Crystal record: Pt3PdSb8 (R-3)

This crystal was derived from Pt3PdBi8 (R-3; itself made from PtBi2 by substitution) by replacing Bi by Sb.

How was it computed?
The geometry is from PBE (VASP, 450 eV cutoff) under symmetry constraints. Values from the machine-learned potential MACE-MPA-0 follow a separate relaxation.

Computing times, on virtual CPUs of a shared server
Method | k-points | One run
PBE (VASP) | 5×5×5 | 97 s on 2 CPUs
revTPSS (VASP) | 5×5×5 | 2.9 min on 2 CPUs
MACE-MPA-0 | n/a | under 1 s on 1 CPU
One run is the wall time to compute the 12-atom cell from scratch, at fixed geometry with those k-points, plus any analysis of its bands, orbitals and charges, which differs between methods.

The density of states is a broadened average over interpolated bands, and can be 20% or more from the value at the Fermi level itself.

What does the calculation predict?
Method | Formation energy (eV/atom) | Volume per atom (Å³) | Bulk modulus (GPa) | Density of states within 0.4 eV of E_F (states/eV per atom)
PBE | −0.439 | 23.43 | n/a | 0.25
MACE-MPA-0 | −0.440 | 23.51 | 89 | n/a

It has no band gap in PBE, and the states at the Fermi level are mainly Sb p and Pt d.

What is known of its stability?
At 0 K, MACE-MPA-0 finds no imaginary vibration at the zone centre.

Where are the atoms?
The crystal is trigonal, R-3 (No. 148, hexagonal axes), with a = 9.274 Å, c = 11.325 Å. Its sites are Pd 3a (0, 0, 0); Pt 9e (0, 1/2, 0); Sb 6c (0, 0, 0.3744), 18f (0.2499, 0.2508, 0.1242).